Relaxed structures: InGaAlP3

One point defect at a time was put into strained InGaAlP3: In-on-P antisite (next to 2 Al, 1 Ga and 1 In); P vacancy (next to 1 Al, 2 Ga and 1 In); P vacancy (next to 1 Al, 1 Ga and 2 In). The perfect cell has 36 atoms. Its lattice was held, and the atoms relaxed.

InGaAlP3 (Cm), under +1.6% of biaxial strain in the (100) plane (on the ordered crystal's own axes), relaxed in PBEsol (VASP):
{"group": "Cm", "cell": {"a": 13.041, "b": 4.012, "c": 5.686, "beta": 115.82}, "sites": [["Al", "2a", 0.0027, 0, 0.0045], ["Ga", "2a", 0.1642, 0.5, 0.665], ["In", "2a", 0.333, 0, 0.3347], ["P", "2a", 0.0086, 0.5, 0.244], ["P", "2a", 0.1582, 0, 0.8928], ["P", "2a", 0.3333, 0.5, 0.609]]}

A neutral In-on-P antisite (next to 2 Al, 1 Ga and 1 In) in InGaAlP3 (Cm), under +1.6% of biaxial strain in the (100) plane (on the ordered crystal's own axes), 36-atom cell, spin-polarized, relaxed in PBEsol (VASP):
36
Lattice="-2.8465 6.0184 5.8699 2.8465 6.0184 -5.8699 -11.372 0 -0.0001" pbc="T T T"
In 0.072 4.012 -3.862
P 1.603 6.013 -3.925
P -4.16 6.054 -3.879
In 0.052 8.006 -3.929
In -5.706 8.052 -3.859
Ga -8.541 2.022 -1.933
Ga -2.828 2.008 -1.939
P -7.201 4.012 -1.876
Ga -8.541 6.002 -1.933
Ga -2.828 6.016 -1.939
P -1.45 7.987 -1.881
Ga -8.539 10.031 -1.894
P -1.503 4.012 -1.842
P -7.252 8.006 -1.844
In -4.459 10.031 -0.174
P -10.024 2.023 -0.087
P -4.32 2.074 -0.098
Al -5.681 4.012 -0.058
P -10.024 6.002 -0.087
P -4.32 5.95 -0.098
P -10.039 10.031 -0.089
Al -5.788 0.224 -0.011
Al -11.365 4.012 -0.012
Al -5.788 7.8 -0.011
Al -11.333 8.015 -0.034
P -6.954 4.012 1.939
In -2.794 6.037 1.941
P -1.243 8.03 1.945
P -1.267 4.012 1.978
In -8.553 5.991 2.011
P -7.007 7.989 1.991
In -8.517 10.031 1.952
Ga -5.507 4.012 3.813
P -10.098 6.037 4.026
P -4.297 6.056 3.989
Al -14.18 6.028 5.836

A neutral P vacancy (next to 1 Al, 2 Ga and 1 In) in InGaAlP3 (Cm), under +1.6% of biaxial strain in the (100) plane (on the ordered crystal's own axes), 36-atom cell, spin-polarized, relaxed in PBEsol (VASP):
35
Lattice="-2.8465 6.0184 5.8699 2.8465 6.0184 -5.8699 -11.372 0 -0.0001" pbc="T T T"
P 1.595 6.018 -4.064
In -5.669 4.035 -3.932
P -4.076 6.018 -3.881
In -5.669 8.002 -3.932
Ga -8.535 2.029 -1.962
Ga -2.815 2.141 -1.993
Ga -8.513 6.018 -2.01
Ga -2.815 9.895 -1.993
Ga -8.535 10.007 -1.962
P -7.178 4.019 -1.879
P -1.461 4.067 -1.88
P -7.178 8.017 -1.879
P -1.461 7.97 -1.88
Ga -2.85 6.018 -1.83
P -10.046 2.038 -0.12
P -4.303 2 -0.141
Al -5.64 4.034 -0.055
P -10.015 6.018 -0.138
Al -5.64 8.003 -0.055
P -10.046 9.999 -0.12
P -4.303 10.037 -0.141
Al -0.03 4.055 0.017
Al -0.03 7.982 0.017
P -4.298 6.018 0.076
In -2.785 2.028 1.925
P -6.95 4.008 1.923
P -6.95 8.029 1.923
In -2.785 10.009 1.925
P -1.369 4.128 1.992
In -8.526 6.018 1.957
P -1.369 7.909 1.992
In -3.182 6.018 2.552
P -10.053 6.018 4.022
Al -2.772 6.018 5.682
Al -8.499 6.018 5.828

A neutral P vacancy (next to 1 Al, 1 Ga and 2 In) in InGaAlP3 (Cm), under +1.6% of biaxial strain in the (100) plane (on the ordered crystal's own axes), 36-atom cell, spin-polarized, relaxed in PBEsol (VASP):
35
Lattice="-2.8465 6.0184 5.8699 2.8465 6.0184 -5.8699 -11.372 0 -0.0001" pbc="T T T"
In 0.034 4.012 -3.883
P -4.115 6.01 -3.908
P 1.493 6.167 -3.903
In -5.656 8.026 -3.877
Ga -8.539 6.032 -1.96
Ga -2.834 1.983 -1.923
P -7.234 4.012 -1.897
Ga -2.834 6.041 -1.923
P -1.489 8.048 -1.875
Ga -2.837 10.031 -1.892
P -1.515 4.012 -1.798
P -7.197 8.022 -1.844
P -10.029 1.983 -0.068
P -4.338 2.024 -0.09
Al -11.255 4.012 -0.1
Al -5.693 4.012 -0.071
P -10.029 6.041 -0.068
P -4.338 6.001 -0.09
P -10.06 10.031 -0.145
P -4.352 10.031 -0.068
Al -5.661 0.011 -0.01
Al -5.661 8.014 -0.01
Al -0.034 8.031 -0.004
Al -0.034 12.031 -0.004
In -8.534 10.031 1.922
In -2.761 2.418 1.955
P -6.946 4.012 1.962
In -2.761 5.607 1.955
In -8.503 6.017 1.993
P -1.354 7.876 1.967
P -6.962 8.033 1.962
Ga -11.411 4.012 3.806
Ga -11.385 8.011 3.91
P -10.043 6.021 4.026
P -4.336 5.995 3.995
